Relaxed structures: In5As4Sb

In In5As4Sb, a fraction x of the As atoms was replaced by P. Every composition used one cell of 10 atoms with 4 of these sites, and the atoms and the lattice relaxed.

In5As4Sb (I-4), relaxed in PBEsol (GPAW):
{"group": "I-4", "cell": {"a": 9.735, "c": 6.165}, "sites": [["As", "8g", 0.1, 0.8037, 0.7506], ["In", "2b", 0, 0, 0.5], ["In", "8g", 0.1044, 0.2925, 0.9851], ["Sb", "2c", 0, 0.5, 0.25]]}

In5As2P2Sb (P1), relaxed in PBEsol (GPAW):
10
Lattice="-4.7973 4.7936 3.0397 4.7971 -4.7944 3.0407 4.802 4.7991 -3.0409" pbc="T T T"
P 3.847 2.933 -1.527
In 2.828 1.044 -0.141
In 4.743 4.783 0
In 1.007 6.785 0.176
Sb 4.812 0.02 1.52
As 0.965 1.884 1.518
P 2.914 5.738 1.523
In 2.052 3.813 2.955
In 3.776 -2.03 3.086
As 1.866 -0.977 4.567

In5AsP3Sb (P1), relaxed in PBEsol (GPAW):
10
Lattice="-4.7625 4.7566 3.0178 4.7622 -4.7568 3.0177 4.7711 4.7654 -3.0182" pbc="T T T"
P 3.837 2.909 -1.514
In 2.79 0.999 -0.181
In 4.749 4.729 0.041
In 1.025 6.773 0.129
Sb 4.763 0.019 1.51
As 0.958 1.854 1.504
P 2.899 5.717 1.513
In 2.04 3.786 2.931
In 3.709 -1.991 3.111
P 1.851 -0.965 4.534

In5P4Sb (I-4), relaxed in r2SCAN (VASP):
{"group": "I-4", "cell": {"a": 9.528, "c": 6.035}, "sites": [["In", "2b", 0, 0, 0.5], ["In", "8g", 0.1069, 0.2886, 0.9782], ["P", "8g", 0.0997, 0.8052, 0.7511], ["Sb", "2c", 0, 0.5, 0.25]]}
